Relaxed structures: Ga2SeS

Sheets with different numbers of (0001) layers were taken from layered Ga2SeS, stacked as in the bulk. Indices refer to the conventional cell of the ordered crystal (R3m). Each sheet stands free in vacuum, and its atoms and in-plane lattice relaxed.

Ga2SeS (R3m), relaxed in PBE+D3(BJ) (GPAW):
{"group": "R3m", "cell": {"a": 3.694, "c": 23.405}, "sites": [["Ga", "3a", 0, 0, 0.0505], ["Ga", "3a", 0, 0, 0.9457], ["S", "3a", 0, 0, 0.2337], ["Se", "3a", 0, 0, 0.436]]}

A sheet of Ga2SeS (R3m), 1 layer, relaxed in PBE+D3(BJ) (GPAW):
4
Lattice="3.6913 0 0 -1.8457 3.1968 0 0 0 17.7113" pbc="T T F"
Se 1.846 1.066 6.481
Ga 0 0 7.711
Ga 0 0 10.167
S 1.846 1.066 11.231

A sheet of Ga2SeS (R3m), 2 layers, relaxed in PBE+D3(BJ) (GPAW):
8
Lattice="3.6925 0 0 -1.8462 3.1978 0 0 0 25.4988" pbc="T T F"
Se 1.846 1.066 6.464
Ga 0 0 7.694
Ga 0 0 10.149
S 1.846 1.066 11.207
Se 0 2.132 14.291
Ga 1.846 1.066 15.518
Ga 1.846 1.066 17.973
S 0 2.132 19.035

A sheet of Ga2SeS (R3m), 3 layers, relaxed in PBE+D3(BJ) (GPAW):
12
Lattice="3.6923 0 0 -1.8462 3.1977 0 0 0 33.2863" pbc="T T F"
Se 1.846 1.066 6.449
Ga 0 0 7.678
Ga 0 0 10.133
S 1.846 1.066 11.191
Se 0 2.132 14.276
Ga 1.846 1.066 15.501
Ga 1.846 1.066 17.954
S 0 2.132 19.012
Se 0 0 22.094
Ga 0 2.132 23.321
Ga 0 2.132 25.776
S 0 0 26.838
